Relaxed structures: K3NaS2O8

Biaxial strain was applied to K3NaS2O8 in the (10-10) plane. Positive strain is tensile. The atoms and the rest of the lattice relaxed, so that the only stress is the imposed one.

K3NaS2O8 (P-3m1), relaxed in optB88-vdW (SIESTA):
{"group": "P-3m1", "cell": {"a": 5.644, "c": 7.306}, "sites": [["K", "1b", 0, 0, 0.5], ["K", "2d", "1/3", "2/3", 0.1713], ["Na", "1a", 0, 0, 0], ["O", "2d", "1/3", "2/3", 0.5225], ["O", "6i", 0.1871, 0.3742, 0.8017], ["S", "2d", "1/3", "2/3", 0.7273]]}

K3NaS2O8 (P-3m1), -1.2% biaxial strain in the (10-10) plane, relaxed in PBEsol (VASP):
{"group": "C2/m", "cell": {"a": 9.892, "b": 5.6, "c": 7.206, "beta": 90.18}, "sites": [["K", "2c", 0, 0, 0.5], ["K", "4i", 0.1661, 0.5, 0.172], ["Na", "2a", 0, 0, 0], ["O", "4i", 0.1638, 0.5, 0.5262], ["O", "4i", 0.1916, 0, 0.1993], ["O", "8j", 0.096, 0.2837, 0.8039], ["S", "4i", 0.1661, 0.5, 0.7296]]}

K3NaS2O8 (P-3m1), -1.2% biaxial strain in the (10-10) plane, relaxed in optB88-vdW (SIESTA):
{"group": "C2/m", "cell": {"a": 9.836, "b": 5.576, "c": 7.219, "beta": 90.2}, "sites": [["K", "2c", 0, 0, 0.5], ["K", "4i", 0.1655, 0.5, 0.168], ["Na", "2a", 0, 0, 0], ["O", "4i", 0.1643, 0.5, 0.5188], ["O", "4i", 0.1873, 0, 0.2011], ["O", "8j", 0.0947, 0.2785, 0.8022], ["S", "4i", 0.1667, 0.5, 0.7257]]}

K3NaS2O8 (P-3m1), +1.2% biaxial strain in the (10-10) plane, relaxed in PBEsol (VASP):
{"group": "C2/m", "cell": {"a": 9.748, "b": 5.736, "c": 7.381, "beta": 90.21}, "sites": [["K", "2c", 0, 0, 0.5], ["K", "4i", 0.1673, 0.5, 0.8215], ["Na", "2a", 0, 0, 0], ["O", "4i", 0.17, 0.5, 0.4666], ["O", "4i", 0.1897, 0, 0.806], ["O", "8j", 0.0947, 0.2882, 0.1975], ["S", "4i", 0.1674, 0.5, 0.2676]]}

K3NaS2O8 (P-3m1), +1.2% biaxial strain in the (10-10) plane, relaxed in optB88-vdW (SIESTA):
{"group": "C2/m", "cell": {"a": 9.713, "b": 5.712, "c": 7.395, "beta": 90.23}, "sites": [["K", "2c", 0, 0, 0.5], ["K", "4i", 0.168, 0.5, 0.8253], ["Na", "2a", 0, 0, 0], ["O", "4i", 0.1698, 0.5, 0.4737], ["O", "4i", 0.187, 0, 0.805], ["O", "8j", 0.0922, 0.2828, 0.1992], ["S", "4i", 0.1668, 0.5, 0.2711]]}

K3NaS2O8 (P-3m1), +2.4% biaxial strain in the (10-10) plane, relaxed in PBEsol (VASP):
{"group": "C2/m", "cell": {"a": 9.683, "b": 5.804, "c": 7.468, "beta": 90.41}, "sites": [["K", "2c", 0, 0, 0.5], ["K", "4i", 0.168, 0.5, 0.818], ["Na", "2a", 0, 0, 0], ["O", "4i", 0.1732, 0.5, 0.4631], ["O", "4i", 0.1887, 0, 0.8084], ["O", "8j", 0.0942, 0.2904, 0.1983], ["S", "4i", 0.1682, 0.5, 0.2663]]}

K3NaS2O8 (P-3m1), +2.4% biaxial strain in the (10-10) plane, relaxed in optB88-vdW (SIESTA):
{"group": "C2/m", "cell": {"a": 9.655, "b": 5.779, "c": 7.482, "beta": 90.51}, "sites": [["K", "2c", 0, 0, 0.5], ["K", "4i", 0.1691, 0.5, 0.8219], ["Na", "2a", 0, 0, 0], ["O", "4i", 0.1731, 0.5, 0.4699], ["O", "4i", 0.1866, 0, 0.8079], ["O", "8j", 0.0913, 0.2849, 0.1998], ["S", "4i", 0.1672, 0.5, 0.2694]]}

K3NaS2O8 (P-3m1), +2.4% biaxial strain in the (10-10) plane, other dimensions held, relaxed in PBEsol (VASP):
{"group": "C2/m", "cell": {"a": 9.818, "b": 5.804, "c": 7.468, "beta": 90.0}, "sites": [["K", "2c", 0, 0, 0.5], ["K", "4i", 0.1671, 0.5, 0.1824], ["Na", "2a", 0, 0, 0], ["O", "4i", 0.1706, 0.5, 0.5375], ["O", "4i", 0.1901, 0, 0.1923], ["O", "8j", 0.0955, 0.2904, 0.803], ["S", "4i", 0.1678, 0.5, 0.7344]]}

K3NaS2O8 (P-3m1), +2.4% biaxial strain in the (10-10) plane, other dimensions held, relaxed in optB88-vdW (SIESTA):
{"group": "C2/m", "cell": {"a": 9.775, "b": 5.779, "c": 7.482, "beta": 90.0}, "sites": [["K", "2c", 0, 0, 0.5], ["K", "4i", 0.1678, 0.5, 0.1788], ["Na", "2a", 0, 0, 0], ["O", "4i", 0.1699, 0.5, 0.5308], ["O", "4i", 0.1872, 0, 0.1934], ["O", "8j", 0.093, 0.2848, 0.802], ["S", "4i", 0.1671, 0.5, 0.7314]]}
